Monoclinic Ti3TaNbRu5 from first principles

Ti3TaNbRu5 was built from Ti3Nb2Ru5 (P2/m; itself made from TiRu by substitution) by replacing 50% of the Nb by Ta in an ordered pattern.

We optimised the atoms and lattice with plane-wave r2SCAN in VASP, keeping the symmetry. We then ran AM05+SOC (VASP) on the result. For comparison we relaxed it with PBEsol (Quantum ESPRESSO) and the machine-learned potential MACE-MPA-0.

Computing times, on virtual CPUs of a shared Intel Xeon server
Method | k-points | One run
r2SCAN (VASP) | 5×11×5 | not given
r2SCAN (GPAW) | 5×11×5 | 7.4 min on 8 CPUs
PBEsol (Quantum ESPRESSO) | 5×11×5 | not given
AM05+SOC (VASP) | 5×11×5 | not given
rSCAN (GPAW) | 5×11×5 | 8.2 min on 8 CPUs
MACE-MPA-0 | n/a | under 1 s on 1 CPU
One run is the wall time to compute the 10-atom cell from scratch, at fixed geometry with those k-points, plus any analysis of its bands, orbitals and charges, which differs between methods.

The density of states is a broadened average over interpolated bands, and can be 20% or more from the value at the Fermi level itself.

The crystal is monoclinic (Pm). Its primitive cell in POSCAR format:
Ti3TaNbRu5
1.0
6.9416 0 0.0366
0 -3.1033 0
0.0556 0 -6.9533
Ti Ta Nb Ru
3 1 1 5
Direct
0.5982 0 0.6984
0.4036 0 0.3017
0.9996 0 0.4989
0.1978 0 0.8991
0.8009 0 0.1018
0.4981 0.5 0.9984
0.1059 0.5 0.2065
0.6984 0.5 0.4046
0.3006 0.5 0.5977
0.897 0.5 0.7928

Formation energy (eV/atom): r2SCAN gives −0.636, PBEsol gives −0.554, MACE-MPA-0 gives −0.567
Volume per atom (Å³): r2SCAN gives 14.98, PBEsol gives 14.65, MACE-MPA-0 gives 15.09
Bulk modulus (GPa): MACE-MPA-0 gives 217
Density of states within 0.4 eV of E_F (states/eV per atom): r2SCAN gives 0.80, PBEsol gives 0.83, AM05+SOC gives 0.90

It has no band gap in r2SCAN, and the states at the Fermi level are mainly Ru d and Ti d.

At 0 K, MACE-MPA-0 finds no imaginary vibration in a supercell of 80 atoms.